Crystal record: GePb2Te3 (P-3m1)

GePb2Te3 was modelled from InSn2Te3 (P-3m1) by replacing In by Ge, then replacing Sn by Pb.

How was it computed?
Our DFT code relaxed the cell in PBEsol, with our DFT code's soft PAW datasets, plane waves to 420 eV, Gaussian smearing of 0.1 eV. A copy was also relaxed with the hybrid HSE06 (our DFT code) and the machine-learned potential PET-OMat-S.

Computing times, on virtual CPUs of a shared AMD EPYC server
Method | k-points | One run
PBEsol (our DFT code) | 10×10×4 | 95 s on 1 CPU
r2SCAN (GPAW) | 10×10×4 | not given
HLE17 (VASP) | 10×10×4 | not given
r2SCAN0 (VASP) | 4×4×2 | not given
HSE06 (our DFT code) | 10×10×4 | 71 s on 12 CPUs
PET-OMat-S | n/a | under 1 s on 1 CPU
One run is the wall time to compute the 6-atom cell from scratch, at fixed geometry with those k-points, plus any analysis of its bands, orbitals and charges, which differs between methods. Semilocal runs correct the energies, forces and stresses of r2SCAN0 (VASP) for a coarse k-mesh, and a single run's time leaves them out.

Spin-orbit coupling is left out of the properties listed below, though the crystal holds Pb and Te.

What does the calculation predict?
Property | Method and value
Band gap (eV) | PBEsol gives 0.50, HSE06 gives 0.99
Formation energy (eV/atom) | PBEsol gives −0.264, HSE06 gives −0.303, PET-OMat-S gives −0.287
Volume per atom (Å³) | PBEsol gives 30.72, HSE06 gives 31.75, PET-OMat-S gives 32.49
Bulk modulus (GPa) | PBEsol gives 48, HSE06 gives 45, PET-OMat-S gives 41
Harmonic-mean hole mass (m_e) | PBEsol gives 0.09

In PBEsol the valence edge is mainly Te p and Pb s; the conduction edge is mainly Pb p and Te s. r2SCAN0 typically makes a semiconductor's gap 0.7 eV too wide. The hybrid r2SCAN0 in the program VASP disagrees on the band gap, giving 1.69 eV.

What is known of its stability?
The polar vibrations of monochalcogenides of Ge, Sn or Pb are sensitive to the pseudopotential, the basis and, with a narrow gap or none, the k-mesh. Under one functional, two programs can differ on them by tens of cm⁻¹, and even on whether the cell is stable, so a difference between methods needn't come from the functional. At 0 K, PBEsol finds no imaginary vibration at the zone centre, though local-orbital optB88-vdW in the program CP2K finds it unstable, with imaginary vibration at the zone centre (down to 49i cm⁻¹).

Where are the atoms?
{"space_group": "P-3m1 (No. 164)", "abc_angstrom": [4.41, 4.41, 10.946], "angles": [90, 90, 120], "sites": [["Ge", "1a", 0, 0, 0], ["Pb", "2d", 0.3333, 0.6667, 0.3231], ["Te", "1b", 0, 0, 0.5], ["Te", "2d", 0.6667, 0.3333, 0.1442]]}